Relaxed structures: HMnCl3

One point defect at a time was put into HMnCl3: Cl vacancy (site 1 of 3); Cl vacancy (site 2 of 3); Mn vacancy. The perfect cell has 30 atoms. Its lattice was held, and the atoms relaxed.

HMnCl3 (P-1), spin-polarized, not the ground state, relaxed in rVV10:
{"group": "P-1", "cell": {"a": 3.67, "b": 7.018, "c": 8.663, "alpha": 72.56, "beta": 87.51, "gamma": 76.43}, "sites": [["Cl", "2i", 0.1352, 0.2125, 0.0203], ["Cl", "2i", 0.1987, 0.081, 0.6431], ["Cl", "2i", 0.4359, 0.5528, 0.7012], ["H", "2i", 0.3009, 0.3488, 0.9199], ["Mn", "2i", 0.179, 0.1941, 0.3365]]}

A neutral Cl vacancy (site 1 of 3) in HMnCl3 (P-1), 30-atom cell, spin-polarized, not the ground state, relaxed in r2SCAN+rVV10:
29
Lattice="4.8386 7.1681 -0.3354 6.0684 -6.4951 0.2764 0.9736 3.8435 -8.3811" pbc="T T T"
Cl 5.411 5.647 -8.362
Cl 7.773 -1.03 -8.057
H 6.727 2.041 -7.784
H 3.197 1.788 -7.737
H 10.396 2.292 -7.736
H 9.264 6.318 -7.359
Cl 2.507 0.948 -5.945
Cl 6.041 1.22 -5.875
Cl 9.741 1.457 -5.938
Mn 5.598 6.437 -5.836
Cl 7.571 4.81 -5.563
Mn 4.396 -0.511 -5.484
Mn 8.018 -0.239 -5.543
Cl 3.881 4.574 -5.532
Cl 6.282 -2.128 -5.264
Cl 5.619 6.652 -3.339
Cl 4.393 -0.245 -3.068
Cl 8.011 -0.065 -3.035
Mn 3.893 4.8 -3.015
Mn 7.564 4.968 -3.02
Mn 6.32 -1.983 -2.73
Cl 2.213 3.056 -2.631
Cl 5.825 3.295 -2.603
Cl 9.471 3.534 -2.639
H 5.147 2.512 -0.852
H 1.488 2.287 -0.805
Cl 4.031 5.684 -0.494
Cl 2.885 -1.285 -0.199
Cl 6.52 -1.105 -0.21

A neutral Cl vacancy (site 1 of 3) in HMnCl3 (P-1), 30-atom cell, spin-polarized, not the ground state, relaxed in rVV10:
29
Lattice="4.8831 7.1289 -0.3853 6.1071 -6.4478 0.3225 0.9843 3.8751 -8.4778" pbc="T T T"
Cl 5.446 5.659 -8.474
Cl 7.823 -0.968 -8.125
H 6.778 2.122 -7.856
H 3.213 1.836 -7.821
H 10.463 2.372 -7.821
H 9.342 6.327 -7.44
Cl 2.517 1.02 -5.986
Cl 9.809 1.538 -5.973
Cl 6.079 1.293 -5.92
Mn 5.644 6.47 -5.908
Cl 7.638 4.809 -5.659
Mn 8.077 -0.158 -5.568
Cl 3.919 4.575 -5.626
Mn 4.425 -0.449 -5.524
Cl 6.34 -2.086 -5.306
Cl 5.668 6.647 -3.397
Cl 4.423 -0.212 -3.084
Mn 3.93 4.765 -3.09
Mn 7.632 4.922 -3.094
Cl 8.07 -0.019 -3.043
Mn 6.37 -1.978 -2.754
Cl 2.241 3.018 -2.699
Cl 5.879 3.256 -2.673
Cl 9.556 3.493 -2.703
H 5.198 2.478 -0.865
H 1.514 2.255 -0.822
Cl 4.056 5.685 -0.533
Cl 2.908 -1.275 -0.19
Cl 6.574 -1.066 -0.197

A neutral Cl vacancy (site 2 of 3) in HMnCl3 (P-1), 30-atom cell, spin-polarized, not the ground state, relaxed in r2SCAN+rVV10:
29
Lattice="4.8386 7.1681 -0.3354 6.0684 -6.4951 0.2764 0.9736 3.8435 -8.3811" pbc="T T T"
Cl 5.369 5.694 -8.309
Cl 9.007 5.914 -8.338
Cl 7.782 -1.099 -7.975
H 10.286 2.247 -7.755
H 6.833 1.98 -7.722
H 3.116 1.826 -7.646
Cl 2.439 1.041 -5.824
Cl 6.156 1.189 -5.762
Cl 9.65 1.401 -5.776
Mn 5.57 6.492 -5.778
Mn 4.386 -0.45 -5.46
Cl 3.896 4.532 -5.5
Cl 7.509 4.843 -5.481
Mn 8.024 -0.388 -5.301
Cl 6.292 -2.193 -5.194
Cl 5.501 6.645 -3.255
Mn 3.792 4.784 -3.057
Mn 7.514 4.998 -2.972
Cl 4.467 -0.295 -2.941
Mn 6.392 -1.942 -2.746
Cl 2.179 3.086 -2.562
Cl 5.797 3.302 -2.581
Cl 9.456 3.52 -2.595
H 5.108 2.542 -0.816
H 8.767 2.751 -0.836
H 1.504 2.225 -0.696
Cl 3.979 5.593 -0.486
Cl 6.536 -1.098 -0.171
Cl 2.889 -1.34 -0.12

A neutral Cl vacancy (site 2 of 3) in HMnCl3 (P-1), 30-atom cell, spin-polarized, not the ground state, relaxed in rVV10 (doubtful: this method may have relaxed the cell to another structure than the given one):
29
Lattice="4.8831 7.1289 -0.3853 6.1071 -6.4478 0.3225 0.9843 3.8751 -8.4778" pbc="T T T"
Cl 5.373 5.685 -8.38
Cl 9.094 5.869 -8.375
Cl 7.882 -1.037 -8.223
H 10.482 2.327 -7.753
H 3.147 1.858 -7.674
H 6.755 2.195 -7.73
Cl 6.149 1.341 -5.887
Cl 9.768 1.562 -5.878
Mn 8.083 -0.184 -5.813
Cl 2.446 1.138 -5.821
Mn 5.642 6.512 -5.798
Cl 7.579 4.824 -5.589
Cl 3.83 4.634 -5.532
Mn 4.384 -0.351 -5.416
Cl 6.426 -1.985 -5.14
Cl 5.568 6.618 -3.273
Mn 4.173 4.556 -3.058
Mn 7.566 4.936 -3.077
Cl 4.437 -0.24 -2.897
Mn 6.118 -2.061 -2.651
Cl 9.442 3.304 -2.703
Cl 5.986 3.072 -2.615
Cl 2.165 3.283 -2.629
H 1.517 2.307 -0.88
H 5.213 2.393 -0.772
H 8.786 2.676 -0.821
Cl 4.088 5.578 -0.504
Cl 6.54 -1.075 -0.157
Cl 2.905 -1.369 -0.093

A neutral Mn vacancy in HMnCl3 (P-1), 30-atom cell, spin-polarized, not the ground state, relaxed in r2SCAN+rVV10:
29
Lattice="4.8386 7.1681 -0.3354 6.0684 -6.4951 0.2764 0.9736 3.8435 -8.3811" pbc="T T T"
Cl 5.444 5.616 -8.333
Cl 8.945 5.826 -8.349
H 2.354 2.399 -8.239
H 7.452 1.275 -8.04
Cl 7.839 -0.841 -7.916
H 4.578 8.723 -7.631
Cl 5.681 1.129 -5.77
Cl 10.019 1.473 -5.844
Cl 2.444 0.824 -5.684
Mn 5.568 6.406 -5.729
Cl 4.131 4.622 -5.487
Cl 7.529 4.895 -5.465
Mn 4.347 -0.541 -5.419
Cl 6.026 -2.075 -5.186
Cl 5.593 6.7 -3.19
Mn 3.829 4.857 -3.02
Cl 4.355 -0.233 -2.862
Cl 8.063 -0.092 -2.924
Cl 2.181 3.088 -2.752
Mn 7.542 5.094 -2.82
Mn 6.37 -1.808 -2.712
Cl 5.799 3.401 -2.602
Cl 9.469 3.632 -2.579
H 1.445 2.009 -0.924
H 5.163 2.505 -0.801
H 8.785 2.669 -0.733
Cl 4.094 5.591 -0.348
Cl 6.406 -1.315 -0.052
Cl 2.686 -1.365 -0.011

A neutral Mn vacancy in HMnCl3 (P-1), 30-atom cell, spin-polarized, not the ground state, relaxed in rVV10:
29
Lattice="4.8831 7.1289 -0.3853 6.1071 -6.4478 0.3225 0.9843 3.8751 -8.4778" pbc="T T T"
Cl 5.477 5.632 -8.464
Cl 9.01 5.847 -8.482
H 2.395 2.436 -8.292
H 7.518 1.352 -8.092
Cl 7.918 -0.767 -7.952
H 4.63 8.785 -7.782
Cl 5.729 1.216 -5.792
Cl 10.084 1.531 -5.839
Mn 5.601 6.435 -5.811
Cl 2.457 0.898 -5.712
Cl 4.169 4.606 -5.6
Cl 7.587 4.908 -5.562
Mn 4.389 -0.466 -5.458
Cl 6.075 -2.027 -5.225
Cl 5.628 6.68 -3.23
Mn 3.852 4.808 -3.142
Cl 4.384 -0.205 -2.857
Cl 8.124 -0.073 -2.947
Mn 7.603 5.061 -2.888
Cl 2.199 3.046 -2.799
Mn 6.417 -1.793 -2.733
Cl 5.839 3.367 -2.681
Cl 9.542 3.596 -2.651
H 1.483 1.999 -0.918
H 5.201 2.478 -0.845
H 8.849 2.643 -0.791
Cl 4.134 5.611 -0.376
Cl 2.722 -1.37 0.013
Cl 6.432 -1.267 -0.025
